Computed properties of MgZrPdGa (F-43m)

This crystal was modelled from MgZrPdZn (F-43m) by replacing Zn by Ga.

How was it computed?
Structure relaxed by r2SCAN in our DFT code. Relaxed separately: PBEsol (our DFT code).

Computing times, on virtual CPUs of a shared AMD EPYC server
Method | k-points | One run
r2SCAN (our DFT code) | 11×11×11 | 26 s on 1 CPU
PBEsol (our DFT code) | 11×11×11 | 22 s on 1 CPU
OFR2 (VASP) | 11×11×11 | not given
MS2 (VASP) | 11×11×11 | not given
HSE06 (our DFT code) | 9×9×9 | 39 s on 6 CPUs
HSEsol+SOC (our DFT code) | 9×9×9 | 89 s on 16 CPUs
PBEsol+DMFT (w2dynamics) | 16×16×16 | not given
One run is the wall time to compute the 4-atom cell from scratch, at fixed geometry with those k-points, plus any analysis of its bands, orbitals and charges, which differs between methods. DMFT's k-points and times are for primitive cells, which can have fewer atoms, and one run covers its bands and all the iterations of its loop.

The plasma energy is the unscreened one, from the bands' slopes on the Fermi surface, which was sampled on a fine grid of its own, and not on the k-mesh. It is not the plasmon's energy, which is shifted by transitions between bands. Among metals that have been measured, Drude fits to optical data mostly come within 10% of such values for simple and noble metals. They are up to about 40% lower for transition metals and their compounds, and lower still for strongly correlated ones. The resistivity is only the part that phonons cause in a perfect, ordered crystal, by the Boltzmann equation with harmonic phonons and no thermal expansion. ABINIT's is scaled to our DFT code's PBEsol plasma energy. In tests, half of 74 compounds measured 1.1 to 2 times r2SCAN's value, or 1.2 to 2.1 times PBEsol's, in part from their defects. A quarter measured more, carbides often several times as much, and a few about a third less than was computed.

What does the calculation predict?
Property | r2SCAN | PBEsol
Formation energy (eV/atom) | −0.596 | −0.583
Volume per atom (Å³) | 17.61 | 17.26
Resistivity from phonons at 300 K (mean over directions), in μΩ cm | 37.0 | 30.6
Drude plasma energy (mean over directions), in eV | 4.89 | 4.78

It has no band gap in r2SCAN, and the states at the Fermi level are mainly Zr d and Ga p. It has none in HSE06 or HSEsol+SOC either. Dynamical mean-field theory (PBEsol+DMFT in w2dynamics; U = 5.1 eV and J = 0.7 eV on Pd d) describes the paramagnet at 600 K. Such results depend on U and J. The paramagnet is a Fermi liquid. It has a mass enhancement of 1.0 and no large unscreened d moment.

What is known of its stability?
At 0 K, r2SCAN finds no imaginary vibration in a supercell of 256 atoms.

Where are the atoms?
The crystal is cubic (F-43m). Its primitive cell in POSCAR format:
MgZrPdGa
1.0
0 3.2779 3.2779
3.2779 0 3.2779
3.2779 3.2779 0
Mg Ga Zr Pd
1 1 1 1
Direct
0 0 0
0.25 0.25 0.25
0.5 0.5 0.5
0.75 0.75 0.75